Relaxed structures: MoRuIrO6

Biaxial strain was applied to MoRuIrO6 in the (0001) plane. Positive strain is tensile. The atoms and the rest of the lattice relaxed, so that the only stress is the imposed one.

MoRuIrO6 (P3m1), spin-polarized, relaxed in mBEEF (VASP):
{"group": "P3m1", "cell": {"a": 3.478, "c": 8.303}, "sites": [["Ir", "1b", "1/3", "2/3", 0.0025], ["Mo", "1a", 0, 0, 0.6649], ["O", "1a", 0, 0, 0.4113], ["O", "1a", 0, 0, 0.9253], ["O", "1b", "1/3", "2/3", 0.2472], ["O", "1b", "1/3", "2/3", 0.754], ["O", "1c", "2/3", "1/3", 0.0821], ["O", "1c", "2/3", "1/3", 0.5826], ["Ru", "1c", "2/3", "1/3", 0.3301]]}

MoRuIrO6 (P3m1), spin-polarized, relaxed in HSE12s (our DFT code):
{"group": "P3m1", "cell": {"a": 3.445, "c": 8.208}, "sites": [["Ir", "1b", "1/3", "2/3", 0.0029], ["Mo", "1a", 0, 0, 0.6649], ["O", "1a", 0, 0, 0.4105], ["O", "1a", 0, 0, 0.9247], ["O", "1b", "1/3", "2/3", 0.2483], ["O", "1b", "1/3", "2/3", 0.7543], ["O", "1c", "2/3", "1/3", 0.0821], ["O", "1c", "2/3", "1/3", 0.5818], ["Ru", "1c", "2/3", "1/3", 0.3306]]}

MoRuIrO6 (P3m1), spin-polarized, relaxed in HSE06 (our DFT code):
{"group": "P3m1", "cell": {"a": 3.46, "c": 8.247}, "sites": [["Ir", "1b", "1/3", "2/3", 0.0022], ["Mo", "1a", 0, 0, 0.6657], ["O", "1a", 0, 0, 0.4105], ["O", "1a", 0, 0, 0.9252], ["O", "1b", "1/3", "2/3", 0.2478], ["O", "1b", "1/3", "2/3", 0.7542], ["O", "1c", "2/3", "1/3", 0.0818], ["O", "1c", "2/3", "1/3", 0.5825], ["Ru", "1c", "2/3", "1/3", 0.33]]}

MoRuIrO6 (P3m1), -1% biaxial strain in the (0001) plane, spin-polarized, relaxed in r2SCAN (our DFT code):
{"group": "P3m1", "cell": {"a": 3.446, "c": 8.377}, "sites": [["Ir", "1b", "1/3", "2/3", 0.0025], ["Mo", "1a", 0, 0, 0.6649], ["O", "1a", 0, 0, 0.4122], ["O", "1a", 0, 0, 0.9237], ["O", "1b", "1/3", "2/3", 0.2464], ["O", "1b", "1/3", "2/3", 0.7549], ["O", "1c", "2/3", "1/3", 0.0836], ["O", "1c", "2/3", "1/3", 0.5816], ["Ru", "1c", "2/3", "1/3", 0.3302]]}

MoRuIrO6 (P3m1), -1% biaxial strain in the (0001) plane, spin-polarized, relaxed in PBEsol (our DFT code):
{"group": "P3m1", "cell": {"a": 3.428, "c": 8.344}, "sites": [["Ir", "1b", "1/3", "2/3", 0.0022], ["Mo", "1a", 0, 0, 0.6645], ["O", "1a", 0, 0, 0.4129], ["O", "1a", 0, 0, 0.9223], ["O", "1b", "1/3", "2/3", 0.2475], ["O", "1b", "1/3", "2/3", 0.754], ["O", "1c", "2/3", "1/3", 0.0843], ["O", "1c", "2/3", "1/3", 0.5813], ["Ru", "1c", "2/3", "1/3", 0.331]]}

MoRuIrO6 (P3m1), -1% biaxial strain in the (0001) plane, spin-polarized, relaxed in mBEEF (VASP):
{"group": "P3m1", "cell": {"a": 3.443, "c": 8.376}, "sites": [["Ir", "1b", "1/3", "2/3", 0.0026], ["Mo", "1a", 0, 0, 0.6649], ["O", "1a", 0, 0, 0.412], ["O", "1a", 0, 0, 0.9245], ["O", "1b", "1/3", "2/3", 0.246], ["O", "1b", "1/3", "2/3", 0.7555], ["O", "1c", "2/3", "1/3", 0.0834], ["O", "1c", "2/3", "1/3", 0.5815], ["Ru", "1c", "2/3", "1/3", 0.3297]]}

MoRuIrO6 (P3m1), -1% biaxial strain in the (0001) plane, spin-polarized, relaxed in HSE12s (our DFT code):
{"group": "P3m1", "cell": {"a": 3.411, "c": 8.264}, "sites": [["Ir", "1b", "1/3", "2/3", 0.0024], ["Mo", "1a", 0, 0, 0.6658], ["O", "1a", 0, 0, 0.411], ["O", "1a", 0, 0, 0.9246], ["O", "1b", "1/3", "2/3", 0.2466], ["O", "1b", "1/3", "2/3", 0.7559], ["O", "1c", "2/3", "1/3", 0.0829], ["O", "1c", "2/3", "1/3", 0.5811], ["Ru", "1c", "2/3", "1/3", 0.3298]]}

MoRuIrO6 (P3m1), -1% biaxial strain in the (0001) plane, spin-polarized, relaxed in HSE06 (our DFT code):
{"group": "P3m1", "cell": {"a": 3.426, "c": 8.308}, "sites": [["Ir", "1b", "1/3", "2/3", 0.0022], ["Mo", "1a", 0, 0, 0.6658], ["O", "1a", 0, 0, 0.4113], ["O", "1a", 0, 0, 0.9241], ["O", "1b", "1/3", "2/3", 0.2464], ["O", "1b", "1/3", "2/3", 0.7557], ["O", "1c", "2/3", "1/3", 0.0831], ["O", "1c", "2/3", "1/3", 0.5814], ["Ru", "1c", "2/3", "1/3", 0.3298]]}

MoRuIrO6 (P3m1), -0.5% biaxial strain in the (0001) plane, spin-polarized, relaxed in r2SCAN (our DFT code):
{"group": "P3m1", "cell": {"a": 3.463, "c": 8.339}, "sites": [["Ir", "1b", "1/3", "2/3", 0.0025], ["Mo", "1a", 0, 0, 0.6649], ["O", "1a", 0, 0, 0.4118], ["O", "1a", 0, 0, 0.9242], ["O", "1b", "1/3", "2/3", 0.247], ["O", "1b", "1/3", "2/3", 0.7542], ["O", "1c", "2/3", "1/3", 0.0829], ["O", "1c", "2/3", "1/3", 0.5821], ["Ru", "1c", "2/3", "1/3", 0.3302]]}

MoRuIrO6 (P3m1), -0.5% biaxial strain in the (0001) plane, spin-polarized, relaxed in PBEsol (our DFT code):
{"group": "P3m1", "cell": {"a": 3.445, "c": 8.303}, "sites": [["Ir", "1b", "1/3", "2/3", 0.0022], ["Mo", "1a", 0, 0, 0.6646], ["O", "1a", 0, 0, 0.4124], ["O", "1a", 0, 0, 0.9228], ["O", "1b", "1/3", "2/3", 0.248], ["O", "1b", "1/3", "2/3", 0.7534], ["O", "1c", "2/3", "1/3", 0.0837], ["O", "1c", "2/3", "1/3", 0.582], ["Ru", "1c", "2/3", "1/3", 0.331]]}

MoRuIrO6 (P3m1), -0.5% biaxial strain in the (0001) plane, spin-polarized, relaxed in mBEEF (VASP):
{"group": "P3m1", "cell": {"a": 3.46, "c": 8.337}, "sites": [["Ir", "1b", "1/3", "2/3", 0.0026], ["Mo", "1a", 0, 0, 0.6649], ["O", "1a", 0, 0, 0.4116], ["O", "1a", 0, 0, 0.9249], ["O", "1b", "1/3", "2/3", 0.2466], ["O", "1b", "1/3", "2/3", 0.7547], ["O", "1c", "2/3", "1/3", 0.0828], ["O", "1c", "2/3", "1/3", 0.5821], ["Ru", "1c", "2/3", "1/3", 0.3299]]}

MoRuIrO6 (P3m1), -0.5% biaxial strain in the (0001) plane, spin-polarized, relaxed in HSE12s (our DFT code):
{"group": "P3m1", "cell": {"a": 3.428, "c": 8.232}, "sites": [["Ir", "1b", "1/3", "2/3", 0.0024], ["Mo", "1a", 0, 0, 0.6659], ["O", "1a", 0, 0, 0.4106], ["O", "1a", 0, 0, 0.9251], ["O", "1b", "1/3", "2/3", 0.2473], ["O", "1b", "1/3", "2/3", 0.7551], ["O", "1c", "2/3", "1/3", 0.0822], ["O", "1c", "2/3", "1/3", 0.5817], ["Ru", "1c", "2/3", "1/3", 0.3299]]}

MoRuIrO6 (P3m1), -0.5% biaxial strain in the (0001) plane, spin-polarized, relaxed in HSE06 (our DFT code):
{"group": "P3m1", "cell": {"a": 3.443, "c": 8.276}, "sites": [["Ir", "1b", "1/3", "2/3", 0.0022], ["Mo", "1a", 0, 0, 0.6658], ["O", "1a", 0, 0, 0.4109], ["O", "1a", 0, 0, 0.9246], ["O", "1b", "1/3", "2/3", 0.2471], ["O", "1b", "1/3", "2/3", 0.755], ["O", "1c", "2/3", "1/3", 0.0825], ["O", "1c", "2/3", "1/3", 0.582], ["Ru", "1c", "2/3", "1/3", 0.3299]]}

MoRuIrO6 (P3m1), +0.5% biaxial strain in the (0001) plane, spin-polarized, relaxed in r2SCAN (our DFT code):
{"group": "P3m1", "cell": {"a": 3.498, "c": 8.275}, "sites": [["Ir", "1b", "1/3", "2/3", 0.0025], ["Mo", "1a", 0, 0, 0.6649], ["O", "1a", 0, 0, 0.411], ["O", "1a", 0, 0, 0.9253], ["O", "1b", "1/3", "2/3", 0.2482], ["O", "1b", "1/3", "2/3", 0.7528], ["O", "1c", "2/3", "1/3", 0.0816], ["O", "1c", "2/3", "1/3", 0.5834], ["Ru", "1c", "2/3", "1/3", 0.3303]]}

MoRuIrO6 (P3m1), +0.5% biaxial strain in the (0001) plane, spin-polarized, relaxed in PBEsol (our DFT code):
{"group": "P3m1", "cell": {"a": 3.48, "c": 8.234}, "sites": [["Ir", "1b", "1/3", "2/3", 0.0022], ["Mo", "1a", 0, 0, 0.6646], ["O", "1a", 0, 0, 0.4115], ["O", "1a", 0, 0, 0.9238], ["O", "1b", "1/3", "2/3", 0.249], ["O", "1b", "1/3", "2/3", 0.752], ["O", "1c", "2/3", "1/3", 0.0825], ["O", "1c", "2/3", "1/3", 0.5835], ["Ru", "1c", "2/3", "1/3", 0.331]]}

MoRuIrO6 (P3m1), +0.5% biaxial strain in the (0001) plane, spin-polarized, relaxed in mBEEF (VASP):
{"group": "P3m1", "cell": {"a": 3.495, "c": 8.272}, "sites": [["Ir", "1b", "1/3", "2/3", 0.0025], ["Mo", "1a", 0, 0, 0.6649], ["O", "1a", 0, 0, 0.4109], ["O", "1a", 0, 0, 0.9257], ["O", "1b", "1/3", "2/3", 0.2478], ["O", "1b", "1/3", "2/3", 0.7532], ["O", "1c", "2/3", "1/3", 0.0815], ["O", "1c", "2/3", "1/3", 0.5832], ["Ru", "1c", "2/3", "1/3", 0.3303]]}

MoRuIrO6 (P3m1), +0.5% biaxial strain in the (0001) plane, spin-polarized, relaxed in HSE12s (our DFT code):
{"group": "P3m1", "cell": {"a": 3.463, "c": 8.18}, "sites": [["Ir", "1b", "1/3", "2/3", 0.0029], ["Mo", "1a", 0, 0, 0.6649], ["O", "1a", 0, 0, 0.4101], ["O", "1a", 0, 0, 0.9252], ["O", "1b", "1/3", "2/3", 0.2489], ["O", "1b", "1/3", "2/3", 0.7536], ["O", "1c", "2/3", "1/3", 0.0813], ["O", "1c", "2/3", "1/3", 0.5825], ["Ru", "1c", "2/3", "1/3", 0.3307]]}

MoRuIrO6 (P3m1), +0.5% biaxial strain in the (0001) plane, spin-polarized, relaxed in HSE06 (our DFT code):
{"group": "P3m1", "cell": {"a": 3.477, "c": 8.218}, "sites": [["Ir", "1b", "1/3", "2/3", 0.0022], ["Mo", "1a", 0, 0, 0.6658], ["O", "1a", 0, 0, 0.4101], ["O", "1a", 0, 0, 0.9257], ["O", "1b", "1/3", "2/3", 0.2485], ["O", "1b", "1/3", "2/3", 0.7535], ["O", "1c", "2/3", "1/3", 0.0811], ["O", "1c", "2/3", "1/3", 0.583], ["Ru", "1c", "2/3", "1/3", 0.3301]]}

MoRuIrO6 (P3m1), +1% biaxial strain in the (0001) plane, spin-polarized, relaxed in r2SCAN (our DFT code):
{"group": "P3m1", "cell": {"a": 3.515, "c": 8.243}, "sites": [["Ir", "1b", "1/3", "2/3", 0.0024], ["Mo", "1a", 0, 0, 0.6649], ["O", "1a", 0, 0, 0.4106], ["O", "1a", 0, 0, 0.9258], ["O", "1b", "1/3", "2/3", 0.2489], ["O", "1b", "1/3", "2/3", 0.752], ["O", "1c", "2/3", "1/3", 0.081], ["O", "1c", "2/3", "1/3", 0.584], ["Ru", "1c", "2/3", "1/3", 0.3304]]}

MoRuIrO6 (P3m1), +1% biaxial strain in the (0001) plane, spin-polarized, relaxed in PBEsol (our DFT code):
{"group": "P3m1", "cell": {"a": 3.497, "c": 8.201}, "sites": [["Ir", "1b", "1/3", "2/3", 0.0021], ["Mo", "1a", 0, 0, 0.6647], ["O", "1a", 0, 0, 0.411], ["O", "1a", 0, 0, 0.9243], ["O", "1b", "1/3", "2/3", 0.2496], ["O", "1b", "1/3", "2/3", 0.7512], ["O", "1c", "2/3", "1/3", 0.0819], ["O", "1c", "2/3", "1/3", 0.5842], ["Ru", "1c", "2/3", "1/3", 0.331]]}

MoRuIrO6 (P3m1), +1% biaxial strain in the (0001) plane, spin-polarized, relaxed in mBEEF (VASP):
{"group": "P3m1", "cell": {"a": 3.513, "c": 8.241}, "sites": [["Ir", "1b", "1/3", "2/3", 0.0024], ["Mo", "1a", 0, 0, 0.6649], ["O", "1a", 0, 0, 0.4106], ["O", "1a", 0, 0, 0.9261], ["O", "1b", "1/3", "2/3", 0.2484], ["O", "1b", "1/3", "2/3", 0.7524], ["O", "1c", "2/3", "1/3", 0.0809], ["O", "1c", "2/3", "1/3", 0.5838], ["Ru", "1c", "2/3", "1/3", 0.3305]]}

MoRuIrO6 (P3m1), +1% biaxial strain in the (0001) plane, spin-polarized, relaxed in HSE12s (our DFT code):
{"group": "P3m1", "cell": {"a": 3.48, "c": 8.153}, "sites": [["Ir", "1b", "1/3", "2/3", 0.0029], ["Mo", "1a", 0, 0, 0.6648], ["O", "1a", 0, 0, 0.4097], ["O", "1a", 0, 0, 0.9258], ["O", "1b", "1/3", "2/3", 0.2496], ["O", "1b", "1/3", "2/3", 0.7529], ["O", "1c", "2/3", "1/3", 0.0805], ["O", "1c", "2/3", "1/3", 0.5831], ["Ru", "1c", "2/3", "1/3", 0.3308]]}

MoRuIrO6 (P3m1), +1% biaxial strain in the (0001) plane, spin-polarized, relaxed in HSE06 (our DFT code):
{"group": "P3m1", "cell": {"a": 3.495, "c": 8.189}, "sites": [["Ir", "1b", "1/3", "2/3", 0.0022], ["Mo", "1a", 0, 0, 0.6658], ["O", "1a", 0, 0, 0.4097], ["O", "1a", 0, 0, 0.9263], ["O", "1b", "1/3", "2/3", 0.2492], ["O", "1b", "1/3", "2/3", 0.7527], ["O", "1c", "2/3", "1/3", 0.0803], ["O", "1c", "2/3", "1/3", 0.5836], ["Ru", "1c", "2/3", "1/3", 0.3302]]}

MoRuIrO6 (P3m1), +1% biaxial strain in the (0001) plane, other dimensions held, spin-polarized, relaxed in r2SCAN (our DFT code):
{"group": "P3m1", "cell": {"a": 3.515, "c": 8.306}, "sites": [["Ir", "1b", "1/3", "2/3", 0.0025], ["Mo", "1a", 0, 0, 0.6649], ["O", "1a", 0, 0, 0.4111], ["O", "1a", 0, 0, 0.9254], ["O", "1b", "1/3", "2/3", 0.248], ["O", "1b", "1/3", "2/3", 0.7528], ["O", "1c", "2/3", "1/3", 0.0816], ["O", "1c", "2/3", "1/3", 0.5834], ["Ru", "1c", "2/3", "1/3", 0.3302]]}

MoRuIrO6 (P3m1), +1% biaxial strain in the (0001) plane, other dimensions held, spin-polarized, relaxed in PBEsol (our DFT code):
{"group": "P3m1", "cell": {"a": 3.497, "c": 8.267}, "sites": [["Ir", "1b", "1/3", "2/3", 0.0022], ["Mo", "1a", 0, 0, 0.6646], ["O", "1a", 0, 0, 0.4115], ["O", "1a", 0, 0, 0.9239], ["O", "1b", "1/3", "2/3", 0.2488], ["O", "1b", "1/3", "2/3", 0.752], ["O", "1c", "2/3", "1/3", 0.0825], ["O", "1c", "2/3", "1/3", 0.5835], ["Ru", "1c", "2/3", "1/3", 0.3308]]}

MoRuIrO6 (P3m1), +1% biaxial strain in the (0001) plane, other dimensions held, spin-polarized, relaxed in mBEEF (VASP):
{"group": "P3m1", "cell": {"a": 3.513, "c": 8.303}, "sites": [["Ir", "1b", "1/3", "2/3", 0.0025], ["Mo", "1a", 0, 0, 0.6649], ["O", "1a", 0, 0, 0.411], ["O", "1a", 0, 0, 0.9259], ["O", "1b", "1/3", "2/3", 0.2476], ["O", "1b", "1/3", "2/3", 0.7533], ["O", "1c", "2/3", "1/3", 0.0815], ["O", "1c", "2/3", "1/3", 0.5832], ["Ru", "1c", "2/3", "1/3", 0.3301]]}

MoRuIrO6 (P3m1), +1% biaxial strain in the (0001) plane, other dimensions held, spin-polarized, relaxed in HSE12s (our DFT code):
{"group": "P3m1", "cell": {"a": 3.48, "c": 8.208}, "sites": [["Ir", "1b", "1/3", "2/3", 0.0029], ["Mo", "1a", 0, 0, 0.6648], ["O", "1a", 0, 0, 0.4102], ["O", "1a", 0, 0, 0.9254], ["O", "1b", "1/3", "2/3", 0.2488], ["O", "1b", "1/3", "2/3", 0.7536], ["O", "1c", "2/3", "1/3", 0.0812], ["O", "1c", "2/3", "1/3", 0.5825], ["Ru", "1c", "2/3", "1/3", 0.3306]]}

MoRuIrO6 (P3m1), +1% biaxial strain in the (0001) plane, other dimensions held, spin-polarized, relaxed in HSE06 (our DFT code):
{"group": "P3m1", "cell": {"a": 3.495, "c": 8.247}, "sites": [["Ir", "1b", "1/3", "2/3", 0.0022], ["Mo", "1a", 0, 0, 0.6658], ["O", "1a", 0, 0, 0.4101], ["O", "1a", 0, 0, 0.9259], ["O", "1b", "1/3", "2/3", 0.2484], ["O", "1b", "1/3", "2/3", 0.7535], ["O", "1c", "2/3", "1/3", 0.081], ["O", "1c", "2/3", "1/3", 0.5831], ["Ru", "1c", "2/3", "1/3", 0.33]]}
